Relaxed structures from a DFT study of C on Si's site in Si2ON2 (Cmc21)

They can include metastable forms and reference structures, such as a clean host or a free molecule. Learned potentials proposed many of the starting structures, and made any amorphous part.

A periodic cell (CN64O32Si63), relaxed in r2SCAN:
160
Lattice="-8.8846 0 9.712 8.8846 0 9.712 -8.8846 11.0019 0" pbc="T T T"
N -2.312 2.06 0.758
N -6.427 7.638 0.753
Si -2.808 1.909 2.408
Si -1.566 4.672 2.435
Si -6.024 7.45 2.416
Si -7.319 10.217 2.378
O -4.45 7.11 2.644
O -8.868 9.819 2.629
N -6.38 8.973 3.149
N -1.911 0.666 3.189
N 1.914 0.682 3.191
N -2.482 3.42 3.185
N -6.935 6.192 3.178
Si -6.014 9.095 4.834
Si -1.564 0.818 4.867
Si 1.574 0.826 4.868
Si -6.017 3.56 4.887
Si -2.867 3.56 4.857
Si -7.304 6.334 4.851
Si -1.572 6.317 4.86
Si -11.749 9.074 4.856
O 0.004 1.157 5.127
O -4.441 3.874 5.113
O -8.88 6.646 5.097
O -4.437 9.405 5.084
N -2.508 2.049 5.617
N 2.519 2.059 5.613
N -6.93 4.825 5.612
N -1.943 4.805 5.614
N -6.383 7.582 5.599
N -2.494 7.564 5.611
N -10.814 10.307 5.613
N -6.935 10.319 5.616
N -6.41 2.062 5.678
Si -2.889 1.908 7.291
Si 2.904 1.916 7.288
Si -7.307 4.683 7.282
Si -1.574 4.659 7.29
Si 1.582 4.66 7.286
Si -11.749 7.42 7.282
Si -6.008 7.43 7.277
Si -2.864 7.423 7.284
Si -10.446 10.169 7.287
Si -7.297 10.173 7.293
Si -1.555 10.168 7.282
Si -6.043 1.899 7.365
O 4.478 1.58 7.539
O 0.005 4.333 7.532
O -8.878 4.359 7.522
O -4.437 7.1 7.521
O -8.872 9.854 7.539
O -4.46 1.571 7.555
N -1.94 0.677 8.039
N 1.97 0.679 8.047
N -6.403 3.433 8.04
N -2.527 3.428 8.041
N 2.532 3.432 8.043
N -10.819 6.183 8.037
N -6.927 6.186 8.041
N -1.94 6.176 8.036
N 1.947 6.18 8.042
N -11.377 8.929 8.039
N -2.495 8.937 8.035
N -6.372 8.932 8.05
N -6.941 0.671 8.252
C -7.241 0.78 9.717
Si -1.558 0.821 9.711
Si 1.591 0.825 9.72
Si 7.507 0.805 9.696
Si -11.685 3.546 9.716
Si -6.082 3.491 9.71
Si -2.908 3.552 9.717
Si 2.911 3.57 9.72
Si -10.441 6.325 9.711
Si -7.296 6.313 9.717
Si -1.581 6.314 9.712
Si 1.582 6.341 9.717
Si -14.889 9.147 9.706
Si -11.74 9.075 9.715
Si -5.994 9.075 9.725
Si -2.844 9.09 9.712
O -8.647 1.057 9.934
O 0.015 1.143 9.952
O -4.499 3.774 9.997
O 4.499 3.814 9.977
O -8.868 6.649 9.956
O -0.001 6.603 9.964
O -13.31 9.41 9.975
O -4.42 9.408 9.969
N -6.476 1.909 10.382
N -1.886 10.322 10.45
N -15.807 10.47 10.397
N -2.483 2.056 10.466
N 2.5 2.072 10.482
N -10.807 4.818 10.471
N -6.956 4.78 10.463
N -1.994 4.811 10.464
N 2.012 4.839 10.475
N -11.373 7.562 10.465
N -6.37 7.559 10.478
N -2.488 7.571 10.465
N -10.807 10.311 10.466
N -6.919 10.318 10.484
Si -6.055 1.868 12.083
Si -2.886 1.906 12.129
Si 2.902 1.919 12.148
Si -7.31 4.662 12.14
Si -1.575 4.658 12.129
Si 1.595 4.671 12.141
Si -11.755 7.42 12.136
Si -2.861 7.42 12.137
Si -10.449 10.17 12.142
Si -1.555 10.162 12.131
Si -6.008 7.425 12.158
Si -7.294 10.178 12.158
O -4.469 1.577 12.315
O 4.489 1.598 12.318
O 0.01 4.348 12.345
O -8.881 4.353 12.406
O -4.434 7.107 12.395
O -8.872 9.875 12.4
N -1.964 0.671 12.898
N 1.992 0.674 12.928
N -6.387 3.397 12.855
N -2.497 3.414 12.889
N 2.508 3.421 12.918
N -10.838 6.176 12.901
N -6.925 6.169 12.9
N -1.939 6.171 12.888
N -11.368 8.923 12.895
N -6.392 8.929 12.93
N -2.489 8.931 12.892
Si -6.01 3.557 14.54
Si -1.572 0.821 14.565
Si 1.584 0.826 14.597
Si -2.865 3.566 14.562
Si -7.305 6.317 14.574
Si -1.569 6.321 14.561
Si -11.748 9.074 14.566
Si -6.017 9.091 14.609
O 0.004 1.137 14.797
O -4.44 3.893 14.787
O -8.88 6.637 14.812
O -4.436 9.403 14.824
N -2.489 2.062 15.327
N -6.932 4.8 15.317
N -1.942 4.811 15.317
N -6.39 7.568 15.336
N -2.496 7.561 15.318
N -10.818 10.312 15.324
N -6.915 10.349 15.406
Si -2.83 1.91 17.008
Si -1.565 4.676 16.989
Si -6.009 7.422 17.007
Si -7.312 10.192 17.085
O -4.437 7.093 17.245
O -8.877 9.82 17.264
N -1.854 0.693 17.749
N -2.469 3.426 17.749
N -6.36 8.939 17.759

A periodic cell (CN64O32Si63, charge -2), relaxed in r2SCAN:
160
Lattice="-8.8846 0 9.712 8.8846 0 9.712 -8.8846 11.0019 0" pbc="T T T"
N -6.37 7.554 0.771
Si -7.315 10.29 2.32
Si -2.832 1.904 2.412
Si -1.57 4.67 2.441
Si -6.036 7.458 2.442
O -8.877 9.893 2.623
O -4.461 7.12 2.701
N -6.426 8.99 3.137
N -1.955 0.66 3.2
N 1.941 0.733 3.178
N -2.497 3.418 3.187
N -6.939 6.197 3.207
Si 1.569 0.856 4.838
Si -6.082 9.108 4.821
Si -2.93 9.073 4.831
Si -1.58 0.82 4.87
Si -6.038 3.55 4.939
Si -2.885 3.56 4.865
Si -7.323 6.333 4.877
Si -1.589 6.326 4.865
Si -11.772 9.075 4.865
O -0.012 1.167 5.109
O -4.452 3.882 5.124
O -8.9 6.652 5.107
O -4.501 9.374 5.067
N -2.522 2.052 5.623
N 2.491 2.075 5.647
N -6.938 4.842 5.646
N -1.954 4.808 5.614
N -6.441 7.609 5.616
N -2.531 7.568 5.606
N -10.833 10.309 5.624
N -6.967 10.348 5.621
N -6.434 2.074 5.73
Si -1.64 10.114 7.222
Si -2.916 1.919 7.301
Si 2.876 1.919 7.31
Si -7.298 4.695 7.331
Si -1.577 4.661 7.289
Si 1.576 4.665 7.317
Si -11.768 7.412 7.294
Si -2.911 7.407 7.282
Si -6.053 7.452 7.29
Si -10.475 10.176 7.301
Si -7.325 10.198 7.296
Si -6.082 1.932 7.461
O -0.002 4.345 7.548
O -8.881 4.362 7.539
O -4.485 7.076 7.504
O -4.475 1.607 7.572
O 4.454 1.582 7.552
O -8.898 9.868 7.55
N -2.486 3.418 8.045
N -10.837 6.171 8.048
N -1.958 6.179 8.039
N -2.595 8.925 8.035
N -7.026 0.681 8.113
N -1.976 0.678 8.053
N 1.932 0.694 8.076
N 2.51 3.426 8.077
N -6.353 3.51 8.086
N -6.983 6.233 8.06
N 1.952 6.161 8.072
N -11.388 8.921 8.05
N -6.398 8.963 8.062
C -7.758 0.001 9.24
Si 7.421 0.745 9.679
Si -1.623 0.845 9.728
Si 1.535 0.843 9.749
Si -11.698 3.53 9.721
Si -2.891 3.618 9.713
Si -10.462 6.321 9.721
Si -7.323 6.349 9.746
Si -1.566 6.325 9.714
Si 1.588 6.325 9.739
Si -14.906 9.078 9.714
Si -11.763 9.071 9.725
Si -6.049 9.102 9.746
Si -2.91 9.068 9.717
Si -5.957 3.605 9.782
Si 2.886 3.56 9.752
O -8.732 0.869 9.859
O -4.394 4.162 9.88
O -0.043 1.176 9.968
O 4.482 3.793 9.989
O -8.903 6.679 9.975
O 0.007 6.653 9.961
O -13.326 9.37 9.987
O -4.474 9.409 9.998
N -15.828 10.362 10.364
N 6.541 2.036 10.466
N -2.571 2.084 10.477
N 2.461 2.072 10.519
N -6.14 2.163 10.499
N -10.825 4.809 10.476
N -1.882 4.805 10.468
N 1.978 4.816 10.507
N -6.937 4.868 10.501
N -11.396 7.555 10.473
N -6.418 7.604 10.506
N -2.518 7.554 10.467
N -10.836 10.319 10.472
N -6.968 10.343 10.514
N -1.976 10.292 10.468
Si -5.981 1.971 12.097
Si -1.552 4.671 12.147
Si -11.774 7.421 12.143
Si -2.88 7.418 12.146
Si -10.464 10.184 12.147
Si -1.572 10.164 12.135
Si -2.909 1.933 12.166
Si 2.867 1.915 12.192
Si -7.299 4.676 12.161
Si 1.6 4.672 12.184
Si -6.037 7.442 12.182
Si -7.315 10.189 12.203
O 4.463 1.604 12.321
O -8.886 4.371 12.409
O 0.02 4.357 12.419
O -4.455 7.115 12.4
O -8.895 9.857 12.409
O -4.433 1.608 12.583
N -1.93 0.7 12.878
N -2.49 3.446 12.905
N -10.852 6.178 12.903
N -6.956 6.198 12.929
N -1.947 6.181 12.898
N -11.398 8.934 12.884
N -2.49 8.923 12.906
N 1.962 0.682 12.98
N 2.505 3.424 12.957
N -6.397 3.458 12.952
N -6.399 8.944 12.95
Si -1.594 0.824 14.561
Si -6.02 3.584 14.596
Si -2.88 3.581 14.577
Si -7.321 6.328 14.599
Si -1.585 6.326 14.575
Si 1.574 0.793 14.687
Si -6.059 9.104 14.65
O -0.025 1.108 14.836
O -8.903 6.641 14.829
O -4.455 9.391 14.828
O -4.444 3.915 14.856
N -2.501 2.075 15.326
N -1.947 4.818 15.332
N -2.511 7.563 15.333
N -10.971 10.349 15.292
N -6.945 4.822 15.363
N -6.392 7.555 15.352
N -6.965 10.303 15.433
O -9.017 9.58 16.904
Si -2.851 1.894 16.999
Si -1.565 4.665 17.002
Si -6.029 7.42 17.023
Si -7.501 10.153 17.212
O -4.449 7.074 17.254
N -1.916 0.634 17.726
N -2.475 3.406 17.755
N -6.408 8.895 17.777

A periodic cell (CN64O32Si63, charge -1, atomic moments summing to 0.6 μB), relaxed in r2SCAN:
160
Lattice="-8.8846 0 9.712 8.8846 0 9.712 -8.8846 11.0019 0" pbc="T T T"
N -6.389 7.591 0.747
N -2.348 2.058 0.76
Si -2.827 1.916 2.418
Si -1.561 4.676 2.438
Si -6.025 7.463 2.42
Si -7.314 10.28 2.351
O -8.87 9.883 2.64
O -4.452 7.127 2.67
N -6.396 8.997 3.126
N -1.941 0.669 3.196
N 1.946 0.737 3.167
N -2.49 3.428 3.189
N -6.925 6.202 3.19
Si 1.578 0.859 4.834
Si -6.042 9.116 4.818
Si -1.571 0.828 4.87
Si -6.028 3.548 4.931
Si -2.877 3.56 4.865
Si -7.301 6.336 4.864
Si -1.579 6.324 4.861
Si -11.741 9.075 4.857
O -0.002 1.173 5.104
O -4.446 3.873 5.129
O -8.878 6.654 5.101
O -4.462 9.405 5.071
N -2.53 2.046 5.623
N 2.504 2.078 5.632
N -6.93 4.834 5.635
N -1.947 4.808 5.611
N -6.402 7.606 5.597
N -2.512 7.568 5.608
N -10.819 10.314 5.617
N -6.952 10.346 5.606
N -6.432 2.056 5.724
Si -2.933 1.907 7.301
Si 2.887 1.925 7.297
Si -7.296 4.686 7.317
Si -1.577 4.653 7.287
Si 1.577 4.666 7.299
Si -11.749 7.419 7.284
Si -6.029 7.449 7.275
Si -2.885 7.412 7.282
Si -1.592 10.142 7.258
Si -10.465 10.181 7.296
Si -7.315 10.197 7.282
O 4.464 1.587 7.548
Si -6.105 1.897 7.457
O 0.001 4.341 7.538
O -8.877 4.366 7.535
O -4.459 7.099 7.511
O -8.888 9.871 7.54
O -4.5 1.562 7.577
N -2.502 3.413 8.036
N -10.827 6.182 8.045
N -6.952 6.217 8.043
N -1.948 6.174 8.037
N -11.387 8.93 8.043
N -2.533 8.928 8.035
N -6.384 8.96 8.041
N -7.085 0.587 8.139
N -1.978 0.679 8.05
N 1.941 0.698 8.054
N 2.521 3.437 8.059
N -6.392 3.463 8.085
N 1.952 6.173 8.051
C -7.641 0.282 9.428
Si 1.548 0.846 9.724
Si 7.419 0.785 9.691
Si -1.613 0.85 9.723
Si -11.697 3.552 9.717
Si -2.89 3.614 9.71
Si 2.896 3.572 9.732
Si -10.451 6.334 9.717
Si -7.309 6.346 9.725
Si -1.56 6.321 9.71
Si 1.589 6.331 9.723
Si -14.911 9.099 9.683
Si -11.764 9.085 9.717
Si -6.019 9.104 9.719
Si -2.875 9.076 9.712
Si -5.963 3.591 9.774
O -8.72 0.994 9.907
O -4.402 4.139 9.866
O -0.03 1.169 9.959
O 4.487 3.82 9.982
O -8.887 6.687 9.958
O 0.013 6.65 9.953
O -13.339 9.405 9.961
O -4.442 9.42 9.971
N -15.894 10.364 10.344
N -6.143 2.139 10.488
N -2.56 2.085 10.478
N 2.475 2.079 10.493
N -10.814 4.821 10.473
N -1.889 4.806 10.465
N 1.995 4.831 10.493
N -6.938 4.859 10.485
N -11.391 7.571 10.465
N -6.388 7.598 10.473
N -2.497 7.562 10.462
N -10.839 10.328 10.472
N -6.946 10.342 10.482
N -1.928 10.307 10.459
Si -5.968 1.973 12.095
Si -7.295 4.678 12.148
Si -1.541 4.67 12.141
Si -11.76 7.428 12.138
Si -6.015 7.43 12.143
Si -2.862 7.418 12.138
Si -10.451 10.183 12.141
Si -1.562 10.172 12.137
Si -2.894 1.932 12.167
Si 2.883 1.928 12.159
Si 1.611 4.676 12.168
Si -7.301 10.188 12.161
O 4.471 1.606 12.324
O -8.878 4.37 12.406
O 0.033 4.358 12.4
O -4.438 7.109 12.387
O -8.876 9.859 12.389
O -4.422 1.61 12.572
N -1.922 0.694 12.885
N 1.974 0.687 12.934
N -2.475 3.444 12.904
N 2.511 3.422 12.949
N -6.382 3.463 12.935
N -10.842 6.184 12.9
N -6.945 6.203 12.907
N -1.93 6.183 12.893
N -11.376 8.934 12.889
N -6.375 8.941 12.902
N -2.479 8.927 12.895
Si -1.577 0.823 14.562
Si 1.581 0.826 14.613
Si -6.005 3.587 14.583
Si -2.864 3.579 14.574
Si -7.315 6.326 14.576
Si -1.563 6.324 14.568
Si -11.776 9.077 14.554
Si -6.006 9.077 14.576
O -0.004 1.116 14.822
O -4.429 3.913 14.847
O -8.892 6.649 14.824
O -4.43 9.395 14.811
N -2.486 2.069 15.329
N -6.934 4.828 15.346
N -1.933 4.819 15.328
N -6.382 7.565 15.325
N -2.49 7.565 15.323
N -10.868 10.323 15.31
N -6.928 10.309 15.338
Si -2.844 1.909 17.002
Si -1.56 4.676 16.999
Si -6.009 7.404 16.994
Si -7.363 10.119 16.992
O -8.926 9.703 17.139
O -4.435 7.084 17.236
N -1.891 0.663 17.738
N -6.387 8.91 17.733
N -2.471 3.421 17.753

A periodic cell (CN64O32Si63, charge +1, atomic moments summing to 0.8 μB), relaxed in r2SCAN:
160
Lattice="-8.8846 0 9.712 8.8846 0 9.712 -8.8846 11.0019 0" pbc="T T T"
N -6.436 7.625 0.76
Si -1.58 4.675 2.435
Si -6.031 7.453 2.428
Si -7.29 10.251 2.371
Si -2.882 1.925 2.463
O -8.853 9.873 2.492
O -4.456 7.123 2.646
N -6.389 8.987 3.144
N -1.94 0.679 3.182
N 1.94 0.7 3.189
N -2.506 3.436 3.193
N -6.948 6.205 3.183
Si -6.015 9.105 4.835
Si -1.57 0.827 4.855
Si 1.569 0.835 4.867
Si -6.026 3.58 4.879
Si -2.873 3.581 4.868
Si -7.316 6.345 4.856
Si -1.576 6.331 4.854
Si -11.744 9.084 4.853
O 0 1.16 5.096
O -4.45 3.88 5.124
O -8.888 6.659 5.106
O -4.441 9.421 5.084
N -2.49 2.069 5.613
N 2.495 2.077 5.607
N -6.944 4.832 5.613
N -1.951 4.824 5.614
N -6.385 7.591 5.595
N -2.502 7.571 5.605
N -10.816 10.32 5.61
N -6.939 10.33 5.611
N -6.41 2.069 5.669
Si -5.966 1.95 7.32
Si -2.834 1.924 7.288
Si 2.856 1.929 7.286
Si -7.325 4.686 7.279
Si -1.575 4.679 7.286
Si 1.568 4.672 7.278
Si -11.746 7.424 7.283
Si -6.016 7.432 7.274
Si -2.869 7.425 7.276
Si -10.444 10.172 7.281
Si -7.307 10.175 7.286
Si -1.572 10.193 7.298
O -4.409 1.604 7.547
O 4.428 1.613 7.524
O -8.889 4.345 7.528
O -0.003 4.353 7.522
O -4.443 7.111 7.521
O -8.876 9.842 7.528
N -1.918 0.68 8.04
N 1.945 0.681 8.047
N -6.391 3.44 8.03
N -2.496 3.436 8.044
N 2.484 3.435 8.045
N -10.82 6.184 8.04
N -6.935 6.183 8.04
N -1.95 6.185 8.037
N 1.941 6.183 8.042
N -11.37 8.932 8.037
N -6.393 8.93 8.044
N -2.478 8.929 8.036
N -6.738 0.661 8.311
C -6.639 0.713 9.688
Si -1.549 0.822 9.715
Si 1.585 0.826 9.724
Si 7.228 0.832 9.71
Si -6.032 3.529 9.685
Si -11.777 3.613 9.702
Si -2.871 3.56 9.717
Si 2.854 3.586 9.718
Si -10.446 6.322 9.713
Si -7.301 6.301 9.716
Si -1.589 6.324 9.711
Si 1.555 6.34 9.713
Si -14.848 9.075 9.692
Si -11.715 9.073 9.712
Si -6.029 9.064 9.719
Si -2.888 9.063 9.701
O -4.456 9.385 9.944
O 0.016 1.156 9.97
O -4.465 3.806 9.979
O 4.426 3.922 9.957
O -8.872 6.62 9.968
O -0.016 6.649 9.957
O -13.294 9.398 9.962
O -9.091 1.405 10.149
N -6.321 1.869 10.367
N -1.995 10.324 10.449
N -15.662 10.508 10.381
N -2.478 2.058 10.468
N 2.498 2.076 10.484
N 6.316 2.085 10.476
N -10.833 4.817 10.472
N -6.952 4.755 10.459
N -1.97 4.817 10.468
N 1.948 4.84 10.478
N -6.388 7.55 10.481
N -11.366 7.565 10.468
N -2.508 7.565 10.466
N -10.801 10.314 10.469
N -6.935 10.317 10.484
Si -5.996 1.879 12.133
Si -2.848 1.914 12.138
Si -7.32 4.661 12.137
Si -1.578 4.675 12.138
Si -11.758 7.428 12.138
Si -2.862 7.432 12.143
Si -10.447 10.17 12.147
Si -1.565 10.187 12.107
Si 2.859 1.926 12.161
Si 1.569 4.686 12.15
Si -6.013 7.43 12.159
Si -7.309 10.176 12.159
O -4.428 1.568 12.353
O 4.433 1.596 12.406
O -8.891 4.354 12.397
O -0.003 4.355 12.378
O -4.437 7.129 12.403
O -8.878 9.85 12.407
N -6.378 3.403 12.845
N -1.933 0.678 12.904
N 1.948 0.679 12.932
N -2.498 3.427 12.889
N 2.486 3.435 12.918
N -10.842 6.183 12.896
N -6.93 6.168 12.892
N -1.945 6.183 12.893
N -11.38 8.934 12.895
N -6.397 8.937 12.932
N -2.46 8.94 12.894
Si -6.016 3.572 14.543
Si -1.571 0.827 14.578
Si 1.569 0.828 14.604
Si -2.871 3.58 14.559
Si -7.313 6.327 14.564
Si -1.575 6.33 14.566
Si -11.751 9.083 14.568
Si -6.012 9.097 14.606
O -0.001 1.153 14.841
O -4.448 3.902 14.782
O -8.885 6.653 14.805
O -4.433 9.412 14.817
N -2.506 2.071 15.318
N -6.941 4.812 15.311
N -1.948 4.819 15.319
N -6.39 7.572 15.329
N -2.5 7.571 15.32
N -10.81 10.313 15.332
N -6.905 10.36 15.424
Si -2.889 1.938 16.987
Si -1.576 4.675 16.992
Si -6.007 7.405 16.992
Si -7.281 10.192 17.101
O -4.436 7.098 17.247
O -8.864 9.988 17.324
N -2.517 3.445 17.747
N -1.99 0.689 17.752
N -6.371 8.917 17.762

A periodic cell (CN32O16Si31, charge -2), relaxed in r2SCAN:
80
Lattice="8.8846 -5.5009 0 -8.8846 -5.5009 0 0 -5.5009 -9.712" pbc="T T T"
Si -2.845 -12.905 -9.689
Si 1.577 -10.207 -9.678
Si -1.579 -10.117 -9.686
Si -2.918 -7.364 -9.688
Si 7.452 -10.098 -9.644
Si 2.795 -13.137 -9.464
O -4.426 -12.614 -9.481
O 4.392 -12.617 -9.472
O 0.003 -9.8 -9.497
N -5.795 -9.621 -9.282
O 0.03 -15.269 -9.243
N -6.885 -11.707 -9.093
N -2.535 -14.404 -8.941
N 1.892 -11.676 -8.897
N -1.957 -11.632 -8.933
N 6.891 -11.63 -8.945
N 2.503 -8.96 -8.916
N -2.483 -8.875 -8.928
Si -6.049 -8.925 -7.51
Si 1.597 -6.219 -7.387
Si -1.606 -11.771 -7.256
Si -2.9 -8.994 -7.262
Si 6.009 -9.045 -7.276
Si -1.547 -6.27 -7.306
Si 1.553 -11.814 -7.227
Si 2.851 -9.055 -7.237
O 0.034 -6.599 -7.117
O -0.045 -12.039 -6.962
O 4.434 -9.354 -6.986
O -4.469 -9.176 -7
N -6.881 -10.254 -6.603
N -2.512 -13.03 -6.508
N -2.017 -10.273 -6.495
N 1.952 -10.292 -6.458
N 6.936 -10.28 -6.51
N -2.433 -7.513 -6.492
N 2.461 -7.524 -6.53
N 2.391 -13.038 -6.407
Si 1.637 -4.666 -4.915
Si -1.535 -4.635 -4.854
Si 1.566 -10.187 -4.789
Si -1.603 -10.143 -4.833
Si -6.019 -7.421 -4.806
Si -2.858 -7.373 -4.837
Si 2.829 -7.437 -4.836
Si 6.01 -7.401 -4.833
O 0.051 -4.351 -4.656
O -0.02 -9.878 -4.594
O 4.421 -7.165 -4.598
O -4.435 -7.07 -4.586
N -1.996 -11.638 -4.061
N -6.345 -8.96 -4.08
N -2.473 -8.876 -4.069
N 6.457 -8.887 -4.076
N 1.97 -6.172 -4.065
N -1.946 -6.125 -4.075
N 1.964 -11.672 -4.001
N 2.43 -8.924 -4.004
Si -2.819 -9.053 -2.388
Si 1.599 -6.373 -2.365
Si -1.572 -6.277 -2.406
Si 7.317 -6.283 -2.385
Si 2.908 -3.65 -2.423
Si -2.858 -3.526 -2.414
Si 2.853 -9.099 -2.31
Si -7.303 -6.391 -2.342
O -0.004 -12.191 -2.184
O -4.392 -9.424 -2.168
O 4.457 -9.365 -2.246
O -0.004 -6.598 -2.184
N -6.374 -7.666 -1.664
N -2.486 -7.524 -1.654
N 6.372 -7.521 -1.652
N -1.865 -10.263 -1.645
N 1.996 -4.865 -1.631
N -1.953 -4.773 -1.647
N 2.111 -10.484 -1.506
N 2.396 -7.652 -1.522
C -6.509 -5.033 -0.113
Si 2.911 -2.011 -0.011

A periodic cell (CN32O16Si31, charge -1, atomic moments summing to 0.6 μB), relaxed in r2SCAN:
80
Lattice="8.8846 -5.5009 0 -8.8846 -5.5009 0 0 -5.5009 -9.712" pbc="T T T"
Si -2.875 -12.935 -9.7
Si -1.565 -10.182 -9.693
Si 1.591 -10.204 -9.707
Si -2.901 -7.431 -9.698
Si 7.35 -10.129 -9.613
O 4.396 -12.671 -9.487
O -4.429 -12.524 -9.508
O 0.017 -9.873 -9.456
O -0.133 -15.274 -9.061
N -6.28 -9.121 -9.05
N 1.938 -11.74 -8.959
N -6.818 -11.57 -9.026
N 6.208 -8.952 -8.962
N 2.493 -8.923 -8.953
N -1.931 -11.698 -8.946
N 6.828 -11.678 -8.945
N -2.49 -8.943 -8.942
Si 1.531 -6.256 -7.379
Si 1.566 -11.855 -7.285
Si -1.576 -11.843 -7.271
Si -6.014 -9.131 -7.33
Si -2.864 -9.079 -7.269
Si 2.834 -9.059 -7.269
Si 5.967 -9.074 -7.28
Si -1.598 -6.301 -7.316
O -0.021 -6.645 -7.109
O -0.004 -12.145 -7.005
O -4.436 -9.406 -7.018
O 4.396 -9.362 -6.952
N 2.492 -13.105 -6.552
N 2.428 -7.545 -6.553
N -2.501 -13.074 -6.512
N -6.933 -10.326 -6.53
N -1.954 -10.332 -6.512
N 1.939 -10.34 -6.526
N 6.874 -10.326 -6.51
N -2.477 -7.574 -6.518
Si -6.025 -7.441 -4.859
Si -2.865 -7.431 -4.854
Si 2.838 -7.432 -4.875
Si -1.592 -4.674 -4.861
Si 1.566 -4.689 -4.869
Si -1.583 -10.182 -4.839
Si 1.569 -10.202 -4.845
Si 6.009 -7.418 -4.841
O -0.004 -9.879 -4.61
O -4.447 -7.129 -4.626
O 4.421 -7.122 -4.634
O -0.01 -4.373 -4.634
N -1.966 -11.677 -4.064
N 2.475 -8.952 -4.086
N -6.403 -8.948 -4.101
N -2.482 -8.928 -4.08
N 6.411 -8.919 -4.085
N -1.968 -6.175 -4.087
N 1.938 -6.191 -4.098
N 1.969 -11.683 -4.049
Si -2.847 -9.089 -2.398
Si 2.887 -9.107 -2.403
Si 1.569 -6.351 -2.428
Si -1.582 -6.327 -2.42
Si 7.327 -6.294 -2.38
Si -2.835 -3.558 -2.415
Si 2.874 -3.6 -2.43
Si -7.282 -6.313 -2.345
O 0.021 -12.118 -2.172
O -4.434 -9.418 -2.204
O 4.474 -9.354 -2.205
O -0.007 -6.649 -2.195
N -6.387 -7.609 -1.663
N -2.501 -7.563 -1.664
N 2.473 -7.602 -1.683
N -1.933 -4.815 -1.658
N 1.961 -4.848 -1.667
N -1.919 -10.298 -1.623
N 6.412 -7.561 -1.65
N 2.111 -10.375 -1.494
Si 2.827 -7.526 -0.014
C -6.782 -4.807 -0.034
Si 2.905 -1.911 -0.008

A periodic cell (CN32O16Si31, charge +1, atomic moments summing to 0.7 μB), relaxed in r2SCAN:
80
Lattice="8.8846 -5.5009 0 -8.8846 -5.5009 0 0 -5.5009 -9.712" pbc="T T T"
Si -2.806 -12.957 -9.695
Si 2.797 -12.999 -9.7
C -7.236 -10.241 -9.696
Si -1.578 -10.175 -9.707
Si 1.575 -10.17 -9.694
Si -2.902 -7.432 -9.701
Si 2.903 -7.389 -9.703
O 0.238 -15.538 -9.479
O -0.003 -9.875 -9.482
O -4.393 -12.718 -9.416
O 4.385 -12.748 -9.413
N 2.355 -14.588 -9.02
N 6.92 -11.678 -8.962
N -6.866 -11.534 -9.003
N -2.292 -14.441 -8.944
N -1.949 -11.678 -8.941
N 1.954 -11.698 -8.932
N -2.476 -8.929 -8.945
N 2.434 -8.879 -8.928
Si -1.587 -11.823 -7.268
Si 1.574 -11.817 -7.26
Si -6.09 -9.127 -7.307
Si -2.91 -9.089 -7.29
Si 2.89 -9.066 -7.277
Si 6.076 -9.096 -7.298
Si -1.584 -6.356 -7.287
Si 1.564 -6.304 -7.31
O 4.48 -9.383 -7.151
O -4.498 -9.396 -7.129
O 0 -6.687 -7.133
O -0.006 -12.076 -7.009
N -2.473 -13.092 -6.515
N 2.445 -13.104 -6.524
N 6.945 -10.351 -6.513
N -6.976 -10.334 -6.497
N -2.02 -10.334 -6.509
N 2.01 -10.328 -6.488
N -2.509 -7.588 -6.523
N 2.485 -7.559 -6.524
Si -1.598 -10.189 -4.849
Si 1.568 -10.182 -4.825
Si -6.037 -7.429 -4.835
Si -2.882 -7.436 -4.847
Si 2.841 -7.432 -4.829
Si 6.002 -7.444 -4.848
Si -1.585 -4.688 -4.838
Si 1.556 -4.677 -4.824
O -0.016 -9.89 -4.649
O -4.459 -7.119 -4.629
O 4.424 -7.144 -4.615
O -0.016 -4.361 -4.577
N -1.969 -11.698 -4.085
N 6.368 -8.951 -4.087
N -6.401 -8.936 -4.073
N -2.494 -8.94 -4.084
N -1.964 -6.196 -4.088
N 1.944 -6.181 -4.072
N 1.967 -11.662 -4.019
N 2.435 -8.933 -4.03
Si -2.839 -9.09 -2.406
Si -1.585 -6.323 -2.419
Si 1.564 -6.316 -2.405
Si 7.31 -6.346 -2.419
Si -2.909 -3.584 -2.417
Si 2.896 -3.583 -2.407
Si 2.821 -9.096 -2.344
Si -7.317 -6.325 -2.335
O -0.004 -12.182 -2.155
O -4.415 -9.413 -2.163
O 4.404 -9.41 -2.161
O -0.01 -6.607 -2.162
N -1.871 -10.315 -1.665
N -2.476 -7.579 -1.659
N 6.35 -7.565 -1.665
N -1.981 -4.82 -1.66
N -6.358 -7.569 -1.648
N 2.454 -7.573 -1.649
N 1.975 -4.819 -1.645
N 1.948 -10.34 -1.441
Si 7.489 -4.71 -0.009
